Relaxed structures: Co3Ga2Ge

In Co3Ga2Ge, the spins of the Co atoms were started parallel, alternating in sign from one plane of Co to the next, or absent. Indices refer to the conventional cell of the ordered crystal (Cmmm). The atoms, the lattice and the sizes of the moments relaxed in each state.

Co3Ga2Ge (Cmmm), spins alternating (001) planes, relaxed in PBEsol (VASP):
{"group": "Cmmm", "cell": {"a": 4.07, "b": 12.294, "c": 2.778}, "sites": [["Co", "2a", 0, 0, 0], ["Co", "4i", 0, 0.342, 0], ["Ga", "4j", 0, 0.1716, 0.5], ["Ge", "2c", 0, 0.5, 0.5]]}

Co3Ga2Ge (Cmmm), spins alternating (100) planes, relaxed in PBEsol (VASP):
{"group": "Cmmm", "cell": {"a": 4.075, "b": 12.313, "c": 2.767}, "sites": [["Co", "2a", 0, 0, 0], ["Co", "4i", 0, 0.3428, 0], ["Ga", "4j", 0, 0.1719, 0.5], ["Ge", "2c", 0, 0.5, 0.5]]}

Co3Ga2Ge (Cmmm), no spin, relaxed in PBEsol (VASP):
{"group": "Cmmm", "cell": {"a": 4.072, "b": 12.315, "c": 2.769}, "sites": [["Co", "2a", 0, 0, 0], ["Co", "4i", 0, 0.3428, 0], ["Ga", "4j", 0, 0.1719, 0.5], ["Ge", "2c", 0, 0.5, 0.5]]}
